Relaxed structures: Cu2Al3

Films of Cu2Al3 with (10-10) faces were cut to different thicknesses. Each has the bulk's composition, and bare surfaces. The in-plane lattice was held at the bulk's, and all atoms relaxed.

The (10-10) surface of Cu2Al3 (P-3m1), 3.6 Å film, relaxed in PBE (GPAW):
5
Lattice="4.1486 0 0 0 5.0527 0 0 0 15.3952" pbc="T T F"
Cu 0 4.272 6.505
Al 0 1.76 6.576
Al 2.074 0 7.698
Al 0 3.292 8.82
Cu 0 0.781 8.891

The (10-10) surface of Cu2Al3 (P-3m1), 7.2 Å film, relaxed in PBE (GPAW):
10
Lattice="4.1486 0 0 0 5.0527 0 0 0 18.988" pbc="T T F"
Al 0 1.778 6.554
Cu 0 4.274 6.552
Al 2.074 0.14 7.515
Al 0 3.257 8.866
Cu 0 0.742 9.044
Cu 2.074 4.311 9.944
Al 2.074 1.796 10.122
Al 0 4.912 11.473
Cu 2.074 0.779 12.436
Al 2.074 3.275 12.434

The (10-10) surface of Cu2Al3 (P-3m1), 14.4 Å film, relaxed in PBE (GPAW):
20
Lattice="4.1486 0 0 0 5.0527 0 0 0 26.1735" pbc="T T F"
Al 0 1.773 6.42
Cu 0 4.279 6.506
Al 2.074 0.113 7.494
Al 0 3.262 8.78
Cu 0 0.774 8.926
Cu 2.074 4.281 10.01
Al 2.074 1.786 10.054
Al 0 0.02 11.275
Al 2.074 3.277 12.434
Cu 2.074 0.798 12.525
Cu 0 4.255 13.649
Al 0 1.775 13.739
Al 2.074 5.033 14.899
Al 0 3.266 16.119
Cu 0 0.772 16.164
Cu 2.074 4.278 17.248
Al 2.074 1.79 17.394
Al 0 4.939 18.679
Cu 2.074 0.774 19.667
Al 2.074 3.28 19.753
